MgPo (F-43m)

This crystal was built from CdPo (F-43m) by replacing Cd by Mg.

Method
The geometry is from r2SCAN (our DFT code, 600 eV cutoff) under symmetry constraints. Values from the hybrid HSE06 (our DFT code), PBEsol (our DFT code) and r2SCAN+SOC (our DFT code) follow a separate relaxation.

Computing times, on virtual CPUs of a shared AMD EPYC server
Method | k-points | One run
r2SCAN (our DFT code) | 9×9×9 | 24 s on 1 CPU
r2SCAN (VASP) | 9×9×9 | not given
PBEsol (our DFT code) | 9×9×9 | 17 s on 1 CPU
SCAN+rVV10 (VASP) | 9×9×9 | not given
r2SCAN+SOC (our DFT code) | 9×9×9 | 50 s on 1 CPU
HSE06 (our DFT code) | 9×9×9 | 1.9 min on 8 CPUs
RPA@r2SCAN (VASP) | n/a | not given
One run is the wall time to compute the 2-atom cell from scratch, at fixed geometry with those k-points, plus any analysis of its bands, orbitals and charges, which differs between methods. The RPA's time for a cell covers about twenty starts of its program, on the primitive cell and several k-meshes, which count as one run.

Spin-orbit coupling splits the 6p bands of Po by 2 eV or more, so the gaps, masses and densities of states of a method without it are rough.

Structure
The crystal is cubic (F-43m). Its primitive cell in extended XYZ format, in Å:
2
Lattice="0 3.3284 3.3284 3.3284 0 3.3284 3.3284 3.3284 0" pbc="T T T"
Mg 0 0 0
Po 4.993 4.993 4.993

Mg has 4 Po at 2.88 Å.

Stability
At 0 K, PBEsol finds no imaginary vibration at the zone centre. The RPA's numerical error is about 5 meV per atom in a crystal with a clear gap and 15 in one without, or at times three times that, so it doesn't resolve smaller differences. In RPA@r2SCAN (VASP), at the r2SCAN geometry, this crystal's formation energy from the elements is −0.849 eV/atom.

Properties
Property | Method and value
Band gap (eV) | r2SCAN gives 1.75, HSE06 gives 1.82, PBEsol gives 1.08, r2SCAN+SOC gives 1.01
Formation energy (eV/atom) | r2SCAN gives −0.776, HSE06 gives −0.785, PBEsol gives −0.553, r2SCAN+SOC gives −0.653
Volume per atom (Å³) | r2SCAN gives 36.87, HSE06 gives 36.81, PBEsol gives 36.49, r2SCAN+SOC gives 37.05
Bulk modulus (GPa) | r2SCAN gives 32, HSE06 gives 32, PBEsol gives 31
Harmonic-mean electron mass (m_e) | r2SCAN gives 0.114, HSE06 gives 0.106, PBEsol gives 0.081, r2SCAN+SOC gives 0.087
Harmonic-mean hole mass (m_e) | r2SCAN gives 0.30, HSE06 gives 0.28, PBEsol gives 0.22, r2SCAN+SOC gives 0.18

In r2SCAN the gap is direct; the valence edge is mainly Po p; the conduction edge is mainly Mg s and Po s. PBEsol+SOC in the program VASP disagrees on the band gap, giving 0.34 eV.